Relaxed structures: PbSe

The amount of I in PbSe was varied, by putting it in place of one Se atom in cells of 32, 16 and 8 atoms. In each cell the atoms and the lattice relaxed.

I substituting for Se in PbSe (Fm-3m), 6.25% I, relaxed in rev-vdW-DF2 (VASP):
{"group": "Im-3m", "cell": {"a": 12.414}, "sites": [["I", "2a", 0, 0, 0], ["Pb", "8c", 0.25, 0.25, 0.25], ["Pb", "12d", 0, 0.25, 0.5], ["Pb", "12e", 0, 0, 0.2641], ["Se", "6b", 0, 0, 0.5], ["Se", "24h", 0, 0.2498, 0.2498]]}

I substituting for Se in PbSe (Fm-3m), 12.5% I, relaxed in rev-vdW-DF2 (VASP):
{"group": "Fm-3m", "cell": {"a": 12.493}, "sites": [["I", "4b", 0, 0, 0.5], ["Pb", "8c", 0.25, 0.25, 0.25], ["Pb", "24e", 0, 0, 0.2391], ["Se", "4a", 0, 0, 0], ["Se", "24d", 0, 0.25, 0.25]]}

I substituting for Se in PbSe (Fm-3m), 25% I, relaxed in rev-vdW-DF2 (VASP):
{"group": "R3m", "cell": {"a": 8.61, "c": 11.768}, "sites": [["I", "3a", 0, 0, 0.7931], ["Pb", "3a", 0, 0, 0.2321], ["Pb", "9b", 0.0465, 0.5232, 0.2482], ["Se", "9b", 0.1673, 0.3347, 0.0851]]}
